Crystal record: RbNaAu4P2 (I-4)

This crystal was modelled from RbKAu4P2 (I-4) by replacing K by Na.

We optimised the atoms and lattice with plane-wave PBEsol in our DFT code, keeping the symmetry. We then ran G0W0@r2SCAN (VASP) and the hybrid ωB97X (VASP) on the result. For comparison we relaxed it with r2SCAN (our DFT code).

Computing times, on virtual CPUs of a shared AMD EPYC server
Method | k-points | One run
PBEsol (our DFT code) | 5×5×5 | 40 s on 1 CPU
r2SCAN (our DFT code) | 5×5×5 | 39 s on 1 CPU
ωB97X (VASP) | 3×3×3 | not given
HSE06 (our DFT code) | 3×3×3 | 52 s on 1 CPU
G0W0@r2SCAN (VASP) | 3×3×3 | not given
evGW0@r2SCAN (VASP) | 3×3×3 | not given
One run is the wall time to compute the 8-atom cell from scratch, at fixed geometry with those k-points, plus any analysis of its bands, orbitals and charges, which differs between methods.

A machine-learned potential finds that this structure, once disturbed, distorts and gains at least 50 meV per atom. The G0W0@r2SCAN gap is rough, as its basis and k-mesh aren't fully converged. The formation energy's elemental references include orthorhombic P. ωB97X is a long-range-corrected hybrid that was fitted to molecules, and leaves out a solid's screening. ωB97X typically makes a semiconductor's gap 4.2 eV too wide.

The crystal is tetragonal, I-4 (No. 82), with a = 5.649 Å, c = 14.688 Å. Its sites are P 2b (0, 0, 1/2), 2d (1/2, 0, 1/4); Na 2c (0, 1/2, 1/4); Rb 2a (0, 0, 0); Au 8g (0.247, 0.038, 0.3733).

Property | Method and value
Band gap (eV) | PBEsol gives 0.42, G0W0@r2SCAN gives 0.74, r2SCAN gives 0.85, ωB97X gives 4.67
Formation energy (eV/atom) | PBEsol gives −0.243, r2SCAN gives −0.338
Volume per atom (Å³) | PBEsol gives 29.29, r2SCAN gives 29.94
Harmonic-mean electron mass (m_e) | r2SCAN gives 0.354
Harmonic-mean hole mass (m_e) | PBEsol gives 0.17, r2SCAN gives 0.33
Highest TO phonon at Γ (cm⁻¹) | PBEsol gives 473, r2SCAN gives 467

In PBEsol the gap is direct; the valence edge is mainly Au d, Au s and P p; the conduction edge is mainly Na s. The self-consistent evGW0@r2SCAN in the program VASP gives a band gap of 0.69 eV.

At 0 K, PBEsol finds it unstable, with imaginary vibration at the zone centre (down to 43i cm⁻¹).